Crystal record: Mg2CdZnO4 (C2/m)

Mg2CdZnO4 was modelled from Mg2CdZnO4 (P4/mmm; itself made from Mg3ZnO4 by substitution) by rearranging the Zn and Cd atoms into a pattern of space group C2/m.

Method
We optimised the atoms and lattice with plane-wave PBEsol in our DFT code, keeping the symmetry. We then ran mBJ (VASP) on the result. For comparison we relaxed it with the machine-learned potential MACE-MPA-0.

Computing times, on virtual CPUs of a shared Intel Xeon (Granite Rapids) server
Method | k-points | One run
PBEsol (our DFT code) | 4×4×3 | 1.8 min on 1 CPU
mBJ (VASP) | 4×4×3 | not given
MACE-MPA-0 | n/a | under 1 s on 1 CPU
One run is the wall time to compute the 24-atom cell from scratch, at fixed geometry with those k-points, plus any analysis of its bands, orbitals and charges, which differs between methods.

Structure
data_Mg2CdZnO4
_symmetry_space_group_name_H-M 'C2/m'
_symmetry_Int_Tables_number 12
_cell_length_a 10.722
_cell_length_b 6.205
_cell_length_c 7.575
_cell_angle_alpha 90
_cell_angle_beta 90.16
_cell_angle_gamma 90
loop_
_atom_site_label
_atom_site_fract_x
_atom_site_fract_y
_atom_site_fract_z
O1 0.25 0.25 0
O2 0.4173 0.2288 0.3335
O3 0 0 0
O4 0.3384 0 0.6589
O5 0.1718 0 0.3259
O6 0 0.5 0
Mg1 0.0837 0.2537 0.1654
Mg2 0.25 0.25 0.5
Zn1 0.3336 0 0.1668
Cd1 0 0 0.5
Cd2 0.1664 0 0.8279
Zn2 0 0.5 0.5

Properties
Property | PBEsol | mBJ | MACE-MPA-0
Band gap (eV) | 0.70 | 2.65 | n/a
Formation energy (eV/atom) | −1.921 | n/a | −1.989
Volume per atom (Å³) | 10.50 | n/a | 10.92
Bulk modulus (GPa) | 158 | n/a | 146

In PBEsol the gap is indirect; the valence edge is mainly O p; the conduction edge is mainly O s, Cd s and Zn s. Local-orbital PBE+D3 in the program CP2K has no result, as it failed a test of convergence.

Stability
At 0 K, PBEsol finds no imaginary vibration at the zone centre.